Relaxed structures: ZrO2

Films of ZrO2 with (100) faces were cut to different thicknesses. Each has the bulk's composition, and bare surfaces. The in-plane lattice was held at the bulk's, and all atoms relaxed.

The (100) surface of ZrO2 (P42/nmc), 14.3 Å film, relaxed in PBEsol (VASP):
24
Lattice="3.5869 0 0 0 5.176 0 0 0 25.5472" pbc="T T F"
O 1.793 2.389 6.213
O 1.793 5.138 6.281
Zr 0 1.246 6.607
Zr 1.793 3.775 7.762
O 0 2.643 8.038
O 0 5.14 8.17
O 1.793 4.125 9.924
O 1.793 1.451 10.055
Zr 0 0.413 10.269
Zr 1.793 2.901 11.57
O 0 1.854 11.793
O 0 4.355 11.886
O 1.793 3.409 13.661
O 1.793 0.734 13.754
Zr 0 4.864 13.977
Zr 1.793 2.175 15.278
O 0 1.137 15.493
O 0 3.639 15.623
O 1.793 2.624 17.377
O 1.793 5.121 17.51
Zr 0 3.989 17.785
Zr 1.793 1.342 18.94
O 0 0.199 19.334
O 0 2.626 19.266
